Relaxed structures: TaMoS2Se2

One point defect at a time was put into TaMoS2Se2: Mo-on-Se antisite (site 1 of 4); Mo interstitial. The perfect cell has 36 atoms. Its lattice was held, and the atoms relaxed.

TaMoS2Se2 (P3m1), relaxed in r2SCAN+rVV10:
{"group": "P3m1", "cell": {"a": 3.316, "c": 25.35}, "sites": [["Mo", "1c", "2/3", "1/3", 0.1217], ["Mo", "1c", "2/3", "1/3", 0.6314], ["S", "1a", 0, 0, 0.0628], ["S", "1a", 0, 0, 0.6903], ["S", "1c", "2/3", "1/3", 0.3103], ["S", "1c", "2/3", "1/3", 0.8108], ["Se", "1a", 0, 0, 0.1874], ["Se", "1a", 0, 0, 0.5656], ["Se", "1c", "2/3", "1/3", 0.4386], ["Se", "1c", "2/3", "1/3", 0.9393], ["Ta", "1a", 0, 0, 0.3706], ["Ta", "1a", 0, 0, 0.8711]]}

A neutral Mo-on-Se antisite (site 1 of 4) in TaMoS2Se2 (P3m1), 36-atom cell, relaxed in r2SCAN+rVV10:
{"group": "P31m", "cell": {"a": 5.743, "c": 25.35}, "sites": [["Mo", "1a", 0, 0, 0.4508], ["Mo", "3c", 0, 0.6667, 0.8745], ["Mo", "3c", 0, 0.6852, 0.3768], ["S", "1a", 0, 0, 0.3147], ["S", "1a", 0, 0, 0.9337], ["S", "2b", "1/3", "2/3", 0.319], ["S", "2b", "1/3", "2/3", 0.9337], ["S", "3c", 0, 0.6641, 0.6815], ["S", "3c", 0, 0.6667, 0.1921], ["Se", "1a", 0, 0, 0.8087], ["Se", "2b", "1/3", "2/3", 0.4422], ["Se", "2b", "1/3", "2/3", 0.8087], ["Se", "3c", 0, 0.6666, 0.0635], ["Se", "3c", 0, 0.6719, 0.5531], ["Ta", "1a", 0, 0, 0.1317], ["Ta", "1a", 0, 0, 0.6228], ["Ta", "2b", "1/3", "2/3", 0.1317], ["Ta", "2b", "1/3", "2/3", 0.6208]]}

A neutral Mo-on-Se antisite (site 1 of 4) in TaMoS2Se2 (P3m1), 36-atom cell, relaxed in rVV10:
{"group": "P31m", "cell": {"a": 5.82, "c": 25.394}, "sites": [["Mo", "1a", 0, 0, 0.4483], ["Mo", "3c", 0, 0.6667, 0.8758], ["Mo", "3c", 0, 0.6848, 0.3742], ["S", "1a", 0, 0, 0.3114], ["S", "1a", 0, 0, 0.9355], ["S", "2b", "1/3", "2/3", 0.3159], ["S", "2b", "1/3", "2/3", 0.9355], ["S", "3c", 0, 0.6643, 0.6846], ["S", "3c", 0, 0.6668, 0.1922], ["Se", "1a", 0, 0, 0.8088], ["Se", "2b", "1/3", "2/3", 0.4412], ["Se", "2b", "1/3", "2/3", 0.8088], ["Se", "3c", 0, 0.6666, 0.0617], ["Se", "3c", 0, 0.6714, 0.5542], ["Ta", "1a", 0, 0, 0.1311], ["Ta", "1a", 0, 0, 0.6251], ["Ta", "2b", "1/3", "2/3", 0.1312], ["Ta", "2b", "1/3", "2/3", 0.6231]]}

A neutral Mo interstitial in TaMoS2Se2 (P3m1), 36-atom cell, relaxed in r2SCAN+rVV10 (doubtful: the cells may differ in a second way, such as a distortion that only some of them made, so their differences needn't come from the stated change):
37
Lattice="4.9739 -2.8717 0 4.9739 2.8717 0 0 0 25.35" pbc="T T T"
Se 6.416 -1.796 1.562
Se 4.745 1.072 1.574
Se 8.065 1.06 1.562
Ta 4.78 -2.745 3.284
Ta 3.094 0.079 3.284
Ta 6.379 0.129 3.294
S 6.43 -1.795 4.8
S 8.071 1.046 4.8
S 4.729 1.081 4.866
S 4.836 -2.245 7.453
S 2.683 -0.229 7.45
S 6.664 -0.042 7.936
Mo 3.966 1.515 8.148
Mo 3.384 -1.59 9.288
Mo 1.396 0.698 9.287
Mo 5.533 0.612 9.818
Se 3.369 1.862 10.548
Se 4.967 -1.223 11.283
Se 1.865 -0.851 11.285
Se 3.251 -1.861 14.321
Se 6.582 -1.837 14.319
Se 4.904 1.031 14.307
Ta 4.935 -2.787 16.038
Ta 3.256 0.041 16.038
Ta 6.539 0.083 16.045
S 3.252 -1.858 17.568
S 6.58 -1.84 17.568
S 4.896 1.037 17.568
Se 4.833 -2.78 20.651
Se 3.175 0.091 20.651
Se 6.491 0.091 20.651
Mo 3.174 -1.823 22.317
Mo 6.49 -1.823 22.317
Mo 4.832 1.049 22.317
S 4.831 -2.781 23.811
S 3.174 0.092 23.811
S 6.49 0.092 23.811

A neutral Mo interstitial in TaMoS2Se2 (P3m1), 36-atom cell, relaxed in rVV10 (doubtful: the cells may differ in a second way, such as a distortion that only some of them made, so their differences needn't come from the stated change):
37
Lattice="5.0404 -2.9101 0 5.0404 2.9101 0 0 0 25.3943" pbc="T T T"
Se 6.498 -1.834 1.512
Se 4.812 1.072 1.523
Se 8.172 1.066 1.512
Ta 3.135 0.083 3.266
Ta 6.477 0.111 3.278
Ta 9.87 0.108 3.266
S 6.509 -1.835 4.801
S 8.178 1.054 4.8
S 4.797 1.079 4.865
S 4.891 -2.304 7.453
S 2.723 -0.241 7.453
S 6.745 -0.059 7.952
Mo 4.017 1.516 8.182
Mo 3.428 -1.627 9.318
Mo 1.405 0.687 9.316
Mo 5.612 0.595 9.864
Se 3.406 1.869 10.621
Se 5.028 -1.262 11.355
Se 1.886 -0.878 11.356
Se 3.299 -1.862 14.335
Se 6.673 -1.84 14.33
Se 4.977 1.064 14.317
Ta 4.992 -2.813 16.08
Ta 3.303 0.08 16.081
Ta 6.646 0.099 16.089
S 3.301 -1.853 17.63
S 6.665 -1.847 17.63
S 4.972 1.067 17.63
Se 4.898 -2.805 20.656
Se 3.218 0.105 20.656
Se 6.579 0.105 20.656
Mo 3.218 -1.835 22.355
Mo 6.578 -1.835 22.355
Mo 4.898 1.075 22.355
S 4.897 -2.806 23.865
S 3.217 0.105 23.865
S 6.577 0.105 23.865
